Relaxed structures: GeBi2Te4

A second layer was laid on a sheet of GeBi2Te4, in different stackings. The atoms and the in-plane lattice relaxed, and the threefold axis kept the layers from sliding.

A sheet of GeBi2Te4, relaxed in rev-vdW-DF2 (Quantum ESPRESSO):
7
Lattice="4.3338 0 0 -2.1669 3.7532 0 0 0 24.0325" pbc="T T F"
Te 0 0 6.478
Bi 0 2.502 8.239
Te 2.167 1.251 10.345
Ge 0 0 12.016
Te 0 2.502 13.688
Bi 2.167 1.251 15.794
Te 0 0 17.555

A sheet of GeBi2Te4, two layers, parallel, Te over Bi, relaxed in rev-vdW-DF2 (Quantum ESPRESSO):
14
Lattice="4.3373 0 0 -2.1687 3.7562 0 0 0 37.8665" pbc="T T F"
Te 0 0 6.323
Bi 0 2.504 8.082
Te 2.169 1.252 10.188
Ge 0 0 11.857
Te 0 2.504 13.525
Bi 2.169 1.252 15.622
Te 0 0 17.393
Te 2.169 1.252 20.474
Bi 0 0 22.245
Te 0 2.504 24.341
Ge 2.169 1.252 26.01
Te 0 0 27.678
Bi 0 2.504 29.784
Te 2.169 1.252 31.543

A sheet of GeBi2Te4, two layers, parallel, Te over Te, relaxed in rev-vdW-DF2 (Quantum ESPRESSO):
14
Lattice="4.3328 0 0 -2.1664 3.7523 0 0 0 38.5665" pbc="T T F"
Te 0 0 6.286
Bi 0 2.502 8.047
Te 2.166 1.251 10.153
Ge 0 0 11.821
Te 0 2.502 13.49
Bi 2.166 1.251 15.591
Te 0 0 17.361
Te 0 0 21.206
Bi 0 2.502 22.975
Te 2.166 1.251 25.076
Ge 0 0 26.745
Te 0 2.502 28.414
Bi 2.166 1.251 30.52
Te 0 0 32.281

A sheet of GeBi2Te4, two layers, parallel, Te over a deeper Te, relaxed in rev-vdW-DF2 (Quantum ESPRESSO):
14
Lattice="4.3427 0 0 -2.1713 3.7609 0 0 0 37.8665" pbc="T T F"
Te 0 0 6.46
Bi 0 2.507 8.215
Te 2.171 1.254 10.32
Ge 0 0 11.979
Te 0 2.507 13.651
Bi 2.171 1.254 15.747
Te 0 0 17.52
Te 0 2.507 20.346
Bi 2.171 1.254 22.12
Te 0 0 24.215
Ge 0 2.507 25.887
Te 2.171 1.254 27.547
Bi 0 0 29.651
Te 0 2.507 31.406

A sheet of GeBi2Te4, two layers, turned 180°, Te over a deeper Te, relaxed in rev-vdW-DF2 (Quantum ESPRESSO):
14
Lattice="4.3345 0 0 -2.1673 3.7538 0 0 0 37.8665" pbc="T T F"
Te 0 0 6.361
Bi 0 2.503 8.121
Te 2.167 1.251 10.226
Ge 0 0 11.89
Te 0 2.503 13.565
Bi 2.167 1.251 15.671
Te 0 0 17.444
Te 0 2.503 20.42
Bi 0 0 22.197
Te 2.167 1.251 24.3
Ge 0 2.503 25.976
Te 0 0 27.64
Bi 2.167 1.251 29.746
Te 0 2.503 31.506
